Hexagonal ZrW2MoS8 from first principles

ZrW2MoS8 was modelled from NbW2MoS8 (P-6m2; itself made from WS2 by substitution) by replacing Nb by Zr.

Structure relaxed by PBE+D3(BJ) in the program VASP.

Computing times, on virtual CPUs of a shared server
Method | k-points | One run
PBE+D3(BJ) (VASP) | 11×11×1 | 8.6 min on 2 CPUs
One run is the wall time to compute the 12-atom cell from scratch, at fixed geometry with those k-points, plus any analysis of its bands, orbitals and charges, which differs between methods.

The density of states is a broadened average over interpolated bands, and can be 20% or more from the value at the Fermi level itself. The orbitals' densities at the program's own Fermi level add up to more than the PBE+D3(BJ) density of states. Two such values in three are over 10% too low, and some by half. The formation energy's elemental references include the S8 molecule.

{"space_group": "P-6m2 (No. 187)", "abc_angstrom": [3.239, 3.239, 24.154], "angles": [90, 90, 120], "sites": [["S", "2g", 0, 0, 0.1838], ["S", "2i", 0.6667, 0.3333, 0.0636], ["S", "2g", 0, 0, 0.3116], ["S", "2i", 0.6667, 0.3333, 0.4311], ["Zr", "1b", 0, 0, 0.5], ["Mo", "1a", 0, 0, 0], ["W", "2i", 0.6667, 0.3333, 0.2477]]}

Property | PBE+D3(BJ)
Formation energy (eV/atom) | −1.025
Volume per atom (Å³) | 18.29
Density of states within 0.4 eV of E_F (states/eV per atom) | 0.13

It has no band gap in PBE+D3(BJ), and the states at the Fermi level are mainly Zr d, S p and W d.